Relaxed structures: Co4NiSi10

Biaxial strain was applied to Co4NiSi10 in the (10-10) plane. Positive strain is tensile. Indices refer to the conventional cell of the ordered crystal (R-3m). On the cubic axes of the simpler crystal in which Co and Ni aren't told apart, (10-10) is of the type {211}. The atoms and the rest of the lattice relaxed, so that the only stress is the imposed one.

Co4NiSi10 (R-3m), +0.8% biaxial strain in the (10-10) plane, relaxed in LDA:
{"group": "C2/m", "cell": {"a": 6.421, "b": 3.763, "c": 15.516, "beta": 97.61}, "sites": [["Co", "4i", 0.0997, 0, 0.3004], ["Co", "4i", 0.1998, 0.5, 0.0999], ["Ni", "2d", 0, 0.5, 0.5], ["Si", "4i", 0.0504, 0.5, 0.6531], ["Si", "4i", 0.051, 0, 0.15], ["Si", "4i", 0.1479, 0, 0.4471], ["Si", "4i", 0.1514, 0.5, 0.9506], ["Si", "4i", 0.2481, 0.5, 0.2482]]}

Co4NiSi10 (R-3m), +0.8% biaxial strain in the (10-10) plane, relaxed in r2SCAN:
{"group": "C2/m", "cell": {"a": 6.471, "b": 3.792, "c": 15.634, "beta": 97.62}, "sites": [["Co", "4i", 0.0999, 0, 0.3005], ["Co", "4i", 0.1999, 0.5, 0.0999], ["Ni", "2d", 0, 0.5, 0.5], ["Si", "4i", 0.0501, 0.5, 0.6531], ["Si", "4i", 0.0512, 0, 0.1501], ["Si", "4i", 0.1479, 0, 0.4472], ["Si", "4i", 0.1514, 0.5, 0.9507], ["Si", "4i", 0.2482, 0.5, 0.2482]]}

Co4NiSi10 (R-3m), +1.6% biaxial strain in the (10-10) plane, relaxed in LDA:
{"group": "C2/m", "cell": {"a": 6.377, "b": 3.793, "c": 15.623, "beta": 97.18}, "sites": [["Co", "4i", 0.0994, 0, 0.3004], ["Co", "4i", 0.1998, 0.5, 0.0999], ["Ni", "2d", 0, 0.5, 0.5], ["Si", "4i", 0.0495, 0.5, 0.6528], ["Si", "4i", 0.0521, 0, 0.1504], ["Si", "4i", 0.1467, 0, 0.4467], ["Si", "4i", 0.1527, 0.5, 0.9511], ["Si", "4i", 0.2468, 0.5, 0.2477]]}

Co4NiSi10 (R-3m), +1.6% biaxial strain in the (10-10) plane, relaxed in r2SCAN:
{"group": "C2/m", "cell": {"a": 6.428, "b": 3.822, "c": 15.742, "beta": 97.19}, "sites": [["Co", "4i", 0.0996, 0, 0.3006], ["Co", "4i", 0.1999, 0.5, 0.1], ["Ni", "2d", 0, 0.5, 0.5], ["Si", "4i", 0.0492, 0.5, 0.6527], ["Si", "4i", 0.0524, 0, 0.1506], ["Si", "4i", 0.1467, 0, 0.4467], ["Si", "4i", 0.1528, 0.5, 0.9512], ["Si", "4i", 0.2469, 0.5, 0.2478]]}

Co4NiSi10 (R-3m), +2.4% biaxial strain in the (10-10) plane, relaxed in LDA:
{"group": "C2/m", "cell": {"a": 6.335, "b": 3.823, "c": 15.732, "beta": 96.78}, "sites": [["Co", "4i", 0.0994, 0, 0.3005], ["Co", "4i", 0.1999, 0.5, 0.1], ["Ni", "2d", 0, 0.5, 0.5], ["Si", "4i", 0.0484, 0.5, 0.6525], ["Si", "4i", 0.0535, 0, 0.1508], ["Si", "4i", 0.1454, 0, 0.4462], ["Si", "4i", 0.1539, 0.5, 0.9516], ["Si", "4i", 0.2458, 0.5, 0.2473]]}

Co4NiSi10 (R-3m), +2.4% biaxial strain in the (10-10) plane, relaxed in r2SCAN:
{"group": "C2/m", "cell": {"a": 6.387, "b": 3.853, "c": 15.851, "beta": 96.77}, "sites": [["Co", "4i", 0.0995, 0, 0.3006], ["Co", "4i", 0.1999, 0.5, 0.1], ["Ni", "2d", 0, 0.5, 0.5], ["Si", "4i", 0.0482, 0.5, 0.6524], ["Si", "4i", 0.0537, 0, 0.151], ["Si", "4i", 0.1455, 0, 0.4463], ["Si", "4i", 0.154, 0.5, 0.9517], ["Si", "4i", 0.2458, 0.5, 0.2473]]}

Co4NiSi10 (R-3m), +2.4% biaxial strain in the (10-10) plane, other dimensions held, relaxed in LDA:
{"group": "C2/m", "cell": {"a": 6.467, "b": 3.823, "c": 15.771, "beta": 97.85}, "sites": [["Co", "4i", 0.0997, 0, 0.3003], ["Co", "4i", 0.1998, 0.5, 0.0999], ["Ni", "2d", 0, 0.5, 0.5], ["Si", "4i", 0.0492, 0.5, 0.6533], ["Si", "4i", 0.0522, 0, 0.1501], ["Si", "4i", 0.1468, 0, 0.4467], ["Si", "4i", 0.1527, 0.5, 0.9509], ["Si", "4i", 0.247, 0.5, 0.2478]]}

Co4NiSi10 (R-3m), +2.4% biaxial strain in the (10-10) plane, other dimensions held, relaxed in r2SCAN:
{"group": "C2/m", "cell": {"a": 6.516, "b": 3.853, "c": 15.891, "beta": 97.86}, "sites": [["Co", "4i", 0.0998, 0, 0.3005], ["Co", "4i", 0.1998, 0.5, 0.0999], ["Ni", "2d", 0, 0.5, 0.5], ["Si", "4i", 0.0491, 0.5, 0.6532], ["Si", "4i", 0.0524, 0, 0.1503], ["Si", "4i", 0.1467, 0, 0.4468], ["Si", "4i", 0.1529, 0.5, 0.951], ["Si", "4i", 0.2469, 0.5, 0.2479]]}
